Ag8Sn2Sb (C2/m)

The starting structure is a calculated one from the Alexandria database (agm003518905).

Method
VASP relaxed the cell in r2SCAN, with PBE PAW potentials (Ag, Sn_d, Sb), a 450 eV cutoff, Gaussian smearing of 0.1 eV. A copy was also relaxed with PBEsol (VASP) and the machine-learned potential MACE-MPA-0.

Computing times, on virtual CPUs of a shared AMD EPYC server
Method | k-points | One run
r2SCAN (VASP) | 6×6×7 | not given
r2SCAN (GPAW) | 6×6×7 | 8.6 min on 8 CPUs
PBEsol (VASP) | 6×6×7 | not given
MS0 (VASP) | 6×6×7 | not given
MACE-MPA-0 | n/a | under 1 s on 1 CPU
One run is the wall time to compute the 11-atom cell from scratch, at fixed geometry with those k-points, plus any analysis of its bands, orbitals and charges, which differs between methods.

A machine-learned potential finds that this structure, once disturbed, distorts and gains at least 46 meV per atom. The density of states is a broadened average over interpolated bands, and can be 20% or more from the value at the Fermi level itself. The k-mesh alone can make changes of about 3% in the density of states, so its trend here is hardly resolved.

Structure
The crystal is monoclinic, C2/m (No. 12), with a = 6.991 Å, b = 13.102 Å, c = 5.314 Å, β = 111.6°. Its sites are Ag 4g (0, 0.2272, 0), 4i (0.427, 0, 0.220), 8j (0.290, 0.3877, 0.290); Sn 4h (0, 0.3000, 1/2); Sb 2a (0, 0, 0).

Properties
Property | r2SCAN | PBEsol | MACE-MPA-0
Formation energy (eV/atom) | 0.112 | 0.075 | 0.071
Volume per atom (Å³) | 20.57 | 19.70 | 21.06
Density of states within 0.4 eV of E_F (states/eV per atom) | 0.28 | 0.28 | n/a

It has no band gap in r2SCAN.

Stability
At 0 K, MACE-MPA-0 finds it unstable, with imaginary vibration at the zone centre (down to 34i cm⁻¹). In r2SCAN it is unstable against its elements.